Relaxed structures: AlCu

Biaxial strain was applied to AlCu in the (001) plane. Positive strain is tensile. The atoms and the rest of the lattice relaxed, so that the only stress is the imposed one.

AlCu (C2/m), +1% biaxial strain in the (001) plane, relaxed in r2SCAN (VASP):
{"group": "C2/m", "cell": {"a": 11.915, "b": 4.107, "c": 6.849, "beta": 124.25}, "sites": [["Al", "2d", 0, 0.5, 0.5], ["Al", "4i", 0.123, 0.5, 0.0055], ["Al", "4i", 0.1565, 0, 0.4626], ["Cu", "2a", 0, 0, 0], ["Cu", "4i", 0.108, 0, 0.7713], ["Cu", "4i", 0.242, 0.5, 0.7612]]}

AlCu (C2/m), +1% biaxial strain in the (001) plane, relaxed in PBEsol (VASP):
{"group": "C2/m", "cell": {"a": 11.901, "b": 4.106, "c": 6.831, "beta": 124.15}, "sites": [["Al", "2d", 0, 0.5, 0.5], ["Al", "4i", 0.123, 0.5, 0.0071], ["Al", "4i", 0.156, 0, 0.4607], ["Cu", "2a", 0, 0, 0], ["Cu", "4i", 0.1086, 0, 0.7718], ["Cu", "4i", 0.2417, 0.5, 0.7629]]}

AlCu (C2/m), +2% biaxial strain in the (001) plane, relaxed in r2SCAN (VASP):
{"group": "C2/m", "cell": {"a": 11.864, "b": 4.148, "c": 6.85, "beta": 123.54}, "sites": [["Al", "2d", 0, 0.5, 0.5], ["Al", "4i", 0.1239, 0.5, 0.0067], ["Al", "4i", 0.157, 0, 0.4635], ["Cu", "2a", 0, 0, 0], ["Cu", "4i", 0.1072, 0, 0.7705], ["Cu", "4i", 0.2417, 0.5, 0.7624]]}

AlCu (C2/m), +2% biaxial strain in the (001) plane, relaxed in PBEsol (VASP):
{"group": "C2/m", "cell": {"a": 11.848, "b": 4.147, "c": 6.832, "beta": 123.45}, "sites": [["Al", "2d", 0, 0.5, 0.5], ["Al", "4i", 0.1238, 0.5, 0.0083], ["Al", "4i", 0.1563, 0, 0.4612], ["Cu", "2a", 0, 0, 0], ["Cu", "4i", 0.1081, 0, 0.7713], ["Cu", "4i", 0.2415, 0.5, 0.7643]]}

AlCu (C2/m), +3% biaxial strain in the (001) plane, relaxed in r2SCAN (VASP):
{"group": "C2/m", "cell": {"a": 11.818, "b": 4.188, "c": 6.858, "beta": 122.89}, "sites": [["Al", "2d", 0, 0.5, 0.5], ["Al", "4i", 0.1246, 0.5, 0.0075], ["Al", "4i", 0.1574, 0, 0.4642], ["Cu", "2a", 0, 0, 0], ["Cu", "4i", 0.1067, 0, 0.7701], ["Cu", "4i", 0.2416, 0.5, 0.7636]]}

AlCu (C2/m), +3% biaxial strain in the (001) plane, relaxed in PBEsol (VASP):
{"group": "C2/m", "cell": {"a": 11.798, "b": 4.187, "c": 6.841, "beta": 122.79}, "sites": [["Al", "2d", 0, 0.5, 0.5], ["Al", "4i", 0.1244, 0.5, 0.0091], ["Al", "4i", 0.1565, 0, 0.4616], ["Cu", "2a", 0, 0, 0], ["Cu", "4i", 0.1079, 0, 0.7712], ["Cu", "4i", 0.2413, 0.5, 0.7654]]}

AlCu (C2/m), +3% biaxial strain in the (001) plane, other dimensions held, relaxed in r2SCAN (VASP):
{"group": "C2/m", "cell": {"a": 12.022, "b": 4.188, "c": 6.922, "beta": 123.65}, "sites": [["Al", "2d", 0, 0.5, 0.5], ["Al", "4i", 0.1241, 0.5, 0.0062], ["Al", "4i", 0.1569, 0, 0.4639], ["Cu", "2a", 0, 0, 0], ["Cu", "4i", 0.1072, 0, 0.7708], ["Cu", "4i", 0.2418, 0.5, 0.7614]]}

AlCu (C2/m), +3% biaxial strain in the (001) plane, other dimensions held, relaxed in PBEsol (VASP):
{"group": "C2/m", "cell": {"a": 12.009, "b": 4.187, "c": 6.907, "beta": 123.58}, "sites": [["Al", "2d", 0, 0.5, 0.5], ["Al", "4i", 0.1239, 0.5, 0.0078], ["Al", "4i", 0.156, 0, 0.4613], ["Cu", "2a", 0, 0, 0], ["Cu", "4i", 0.1083, 0, 0.7719], ["Cu", "4i", 0.2415, 0.5, 0.7634]]}
